Relaxed structures: GaAl3N4

In GaAl3N4, one Ga atom in 4 (site 1 of 2) was replaced by Si, Ge or Cd. All runs used one cell of 32 atoms, in which the atoms and the lattice relaxed.

GaAl3N4 (Cm), relaxed in r2SCAN (VASP):
{"group": "Cm", "cell": {"a": 10.077, "b": 6.248, "c": 7.393, "beta": 132.95}, "sites": [["Al", "2a", 0.3386, 0.5, 0.1683], ["Al", "2a", 0.4185, 0.5, 0.833], ["Al", "4b", 0.0868, 0.2492, 0.6664], ["Al", "4b", 0.1708, 0.2496, 0.3343], ["Ga", "2a", 0.3365, 0, 0.1672], ["Ga", "2a", 0.4217, 0, 0.8327], ["N", "2a", 0.028, 0, 0.1677], ["N", "2a", 0.0333, 0.5, 0.1737], ["N", "2a", 0.1041, 0, 0.8262], ["N", "2a", 0.1167, 0.5, 0.8338], ["N", "4b", 0.2732, 0.2546, 0.6631], ["N", "4b", 0.3604, 0.2557, 0.3375]]}

GaAl3N4 (Cm), relaxed in PBEsol (VASP):
{"group": "Cm", "cell": {"a": 10.087, "b": 6.257, "c": 7.402, "beta": 132.95}, "sites": [["Al", "2a", 0.3298, 0, 0.1682], ["Al", "2a", 0.4147, 0.5, 0.8334], ["Al", "4b", 0.0798, 0.2508, 0.6665], ["Al", "4b", 0.1636, 0.2494, 0.3342], ["Ga", "2a", 0.3303, 0.5, 0.167], ["Ga", "2a", 0.411, 0, 0.8328], ["N", "2a", 0.1398, 0, 0.1676], ["N", "2a", 0.1401, 0.5, 0.1728], ["N", "2a", 0.2177, 0, 0.8338], ["N", "2a", 0.2224, 0.5, 0.8272], ["N", "4b", 0.39, 0.2539, 0.6637], ["N", "4b", 0.4766, 0.2451, 0.3369]]}

Si substituting for Ga (site 1 of 2) in GaAl3N4 (Cm), 1 in 4, relaxed in r2SCAN (VASP):
32
Lattice="0 6.2403 -0.0019 -5.0367 0.0016 5.3891 5.0577 0.0016 5.4025" pbc="T T T"
Al -0.039 1.56 0.914
Ga -0.021 4.68 0.903
N 0.629 0.068 1.836
N 0.629 3.053 1.835
Al -0.04 0.004 3.599
N 3.105 0.038 3.592
N -1.931 3.144 3.565
Al -0.04 3.118 3.598
N 3.105 3.085 3.591
N -1.931 6.219 3.564
Ga -2.563 1.561 4.493
Al 2.509 1.561 4.52
Al -2.542 4.682 4.472
N 0.498 4.682 4.492
Ga 2.465 4.682 4.5
N 0.548 1.561 4.619
N -1.791 1.562 6.34
Si -0.018 1.562 6.311
N 3.112 1.562 6.31
N -1.943 4.682 6.294
Al -0.037 4.682 6.286
N 3.045 4.682 6.348
N 0.556 0.091 7.139
N 0.556 3.033 7.138
Al -2.523 0.006 7.202
Al 2.5 0.012 7.198
Al -2.523 3.118 7.201
Al 2.5 3.112 7.197
Al -0.04 0.016 8.984
Al -0.04 3.11 8.983
N 0.615 4.683 9.789
N 0.53 1.563 9.899

Si substituting for Ga (site 1 of 2) in GaAl3N4 (Cm), 1 in 4, relaxed in PBEsol (VASP):
32
Lattice="0 6.2479 -0.0019 -5.0438 0.0016 5.3977 5.0617 0.0016 5.4083" pbc="T T T"
Al -0.041 1.562 0.914
Ga -0.023 4.686 0.903
N 0.622 0.058 1.832
N 0.622 3.067 1.831
Al -0.04 0.004 3.605
N 3.107 0.035 3.597
N -1.936 3.144 3.575
Al -0.04 3.122 3.604
N 3.107 3.091 3.596
N -1.936 6.23 3.574
Ga -2.566 1.563 4.498
Al 2.509 1.563 4.523
Al -2.546 4.687 4.481
N 0.507 4.687 4.501
Ga 2.47 4.687 4.502
N 0.549 1.563 4.622
N -1.8 1.564 6.341
Si -0.02 1.564 6.317
N 3.112 1.564 6.316
N -1.947 4.688 6.302
Al -0.039 4.688 6.298
N 3.056 4.688 6.35
N 0.553 0.091 7.149
N 0.553 3.037 7.148
Al -2.531 0.004 7.212
Al 2.5 0.012 7.208
Al -2.531 3.124 7.211
Al 2.5 3.116 7.207
Al -0.041 0.015 8.997
Al -0.041 3.114 8.996
N 0.61 4.689 9.815
N 0.538 1.565 9.914

Ge substituting for Ga (site 1 of 2) in GaAl3N4 (Cm), 1 in 4, relaxed in r2SCAN (VASP):
32
Lattice="0 6.2746 -0.0019 -5.0609 0.0016 5.4285 5.0646 0.0016 5.4257" pbc="T T T"
Al -0.04 1.569 0.914
Ga -0.032 4.706 0.904
N 0.581 0.031 1.831
N 0.581 3.107 1.83
N 3.129 0.023 3.593
Al -0.036 3.14 3.608
N 3.129 3.117 3.592
N -1.933 3.164 3.605
N -1.933 6.25 3.605
Al -0.036 6.274 3.607
Ga -2.603 1.57 4.507
N 0.621 1.57 4.45
Al 2.535 1.57 4.508
Al -2.552 4.707 4.518
N 0.511 4.707 4.525
Ga 2.48 4.707 4.517
Ge -0.029 1.571 6.343
N 3.096 1.571 6.337
N -1.964 4.708 6.339
Al -0.047 4.708 6.338
N -2.033 1.571 6.368
N 3.083 4.708 6.358
Al -2.587 3.149 7.247
Al 2.515 3.152 7.244
Al -2.587 6.267 7.246
Al 2.515 6.265 7.243
N 0.615 3.215 7.274
N 0.615 6.202 7.273
Al -0.035 3.16 9.053
Al -0.035 6.257 9.052
N 0.497 1.572 9.94
N 0.607 4.709 9.922

Ge substituting for Ga (site 1 of 2) in GaAl3N4 (Cm), 1 in 4, relaxed in PBEsol (VASP):
32
Lattice="0 6.2851 -0.0019 -5.0628 0.0016 5.4328 5.0708 0.0016 5.434" pbc="T T T"
Al -0.04 1.572 0.915
Ga -0.033 4.714 0.904
N 0.581 0.029 1.831
N 0.581 3.115 1.83
N 3.128 0.019 3.602
Al -0.034 3.145 3.613
N 3.128 3.125 3.601
N -1.935 3.164 3.611
N -1.935 6.266 3.611
Al -0.034 6.285 3.612
Ga -2.603 1.573 4.511
N 0.615 1.573 4.478
Al 2.538 1.573 4.517
Al -2.553 4.715 4.521
N 0.517 4.715 4.529
Ga 2.483 4.715 4.523
N 3.1 1.573 6.346
N -1.963 4.716 6.345
Al -0.045 4.716 6.343
N -2.01 1.573 6.368
Ge -0.024 1.573 6.353
N 3.089 4.716 6.36
Al -2.583 3.154 7.253
N 0.611 3.206 7.274
Al 2.521 3.157 7.253
N 0.611 6.226 7.273
Al -2.583 6.278 7.253
Al 2.521 6.275 7.252
Al -0.032 3.165 9.064
Al -0.032 6.268 9.063
N 0.61 4.717 9.936
N 0.506 1.574 9.951

Cd substituting for Ga (site 1 of 2) in GaAl3N4 (Cm), 1 in 4, spin-polarized, relaxed in r2SCAN (VASP):
32
Lattice="0 6.272 -0.0019 -5.0939 0.0016 5.4822 5.0758 0.0016 5.4591" pbc="T T T"
Al -0.033 1.568 0.922
Ga -0.038 4.704 0.903
N 0.559 0.012 1.833
N 0.559 3.125 1.832
Al -0.034 0.003 3.621
N 3.146 0.011 3.611
Al -0.034 3.135 3.62
N 3.146 3.127 3.61
N -1.939 3.165 3.647
N -1.939 6.245 3.647
N 0.681 1.569 4.316
Ga -2.63 1.569 4.546
Al 2.539 1.569 4.516
Al -2.568 4.705 4.571
N 0.506 4.705 4.561
Ga 2.479 4.705 4.555
Cd -0.052 1.57 6.334
N -2.227 1.57 6.441
N 3.09 1.57 6.377
N -1.99 4.706 6.395
Al -0.08 4.706 6.369
N 3.098 4.706 6.397
Al -2.635 3.158 7.322
Al 2.536 3.156 7.307
Al -2.635 6.254 7.321
Al 2.536 6.256 7.306
N 0.657 3.343 7.422
N 0.657 6.07 7.421
Al -0.055 3.175 9.148
Al -0.055 6.239 9.147
N 0.469 1.571 10.018
N 0.599 4.707 10.033

Cd substituting for Ga (site 1 of 2) in GaAl3N4 (Cm), 1 in 4, spin-polarized, relaxed in PBEsol (VASP):
32
Lattice="0 6.2858 -0.0019 -5.0901 0.0016 5.4864 5.0753 0.0016 5.4664" pbc="T T T"
Al -0.028 1.572 0.923
Ga -0.04 4.715 0.901
N 0.558 0.006 1.832
N 0.558 3.138 1.831
Al -0.033 0.001 3.628
N 3.142 0.007 3.622
Al -0.033 3.144 3.627
N 3.142 3.138 3.621
N -1.942 3.168 3.653
N -1.942 6.263 3.652
N 0.677 1.573 4.326
Ga -2.625 1.573 4.548
Al 2.543 1.573 4.528
Al -2.566 4.716 4.576
N 0.512 4.716 4.565
Ga 2.479 4.716 4.562
Cd -0.045 1.573 6.343
N -2.226 1.573 6.44
N 3.098 1.573 6.384
N -1.985 4.716 6.401
Al -0.07 4.716 6.381
N 3.098 4.716 6.401
Al -2.626 3.17 7.33
Al 2.532 3.159 7.313
Al -2.626 6.263 7.329
Al 2.532 6.274 7.312
N 0.651 3.332 7.422
N 0.651 6.101 7.421
Al -0.048 3.18 9.152
Al -0.048 6.254 9.151
N 0.477 1.574 10.031
N 0.599 4.717 10.047
